Ta3ZrC4 (P-6m2)

Ta3ZrC4 was derived from Hf3ZrC4 (P-6m2; itself made from HfC by substitution) by replacing Hf by Ta.

Method
The geometry is from r2SCAN (our DFT code, 500 eV cutoff) under symmetry constraints. Values from PBEsol (our DFT code) follow a separate relaxation.

Computing times, on virtual CPUs of a shared AMD EPYC server
Method | k-points | One run
r2SCAN (our DFT code) | 12×12×4 | 49 s on 1 CPU
PBEsol (our DFT code) | 12×12×4 | 25 s on 1 CPU
rSCAN (GPAW) | 12×12×4 | not given
TM (VASP) | 12×12×4 | not given
HSE06 (our DFT code) | 10×10×3 | 72 s on 2 CPUs
HSE12+SOC (our DFT code) | 10×10×3 | 1.8 min on 12 CPUs
One run is the wall time to compute the 8-atom cell from scratch, at fixed geometry with those k-points, plus any analysis of its bands, orbitals and charges, which differs between methods.

The formation energy's elemental references include diamond-cubic C. The resistivity is only the part that phonons cause in a perfect, ordered crystal, by the Boltzmann equation with harmonic phonons and no thermal expansion. In tests, half of 74 compounds measured 1.1 to 2 times r2SCAN's value, or 1.2 to 2.1 times PBEsol's, in part from their defects. A quarter measured more, carbides often several times as much, and a few about a third less than was computed. Spin-orbit coupling is left out, and can matter with Ta: in tests with Ta, W, Re, Ir and Pt, leaving it out put the resistivity 4 to 36% low. The mean over directions is the inverse of the mean conductivity, and is near a polycrystal's value.

Structure
Hexagonal, P-6m2 (No. 187), with a = 3.139 Å, c = 10.794 Å
C 2i (2/3, 1/3, 0.1220), 2i (2/3, 1/3, 0.3656)
Zr 1b (0, 0, 1/2)
Ta 2h (1/3, 2/3, 0.2467), 1a (0, 0, 0)

Stability
At 0 K, r2SCAN finds no imaginary vibration in a supercell of 400 atoms.

Properties
Property | Method and value
Formation energy (eV/atom) | r2SCAN gives −0.686, PBEsol gives −0.629
Volume per atom (Å³) | r2SCAN gives 11.51, PBEsol gives 11.31
Resistivity from phonons at 300 K (mean over directions), in μΩ cm | r2SCAN gives 52.5, PBEsol gives 46.8
Bulk modulus (GPa) | PBEsol gives 308

It has no band gap in r2SCAN, and the states at the Fermi level are mainly Ta d and C p. It has none in HSE06 or HSE12+SOC either.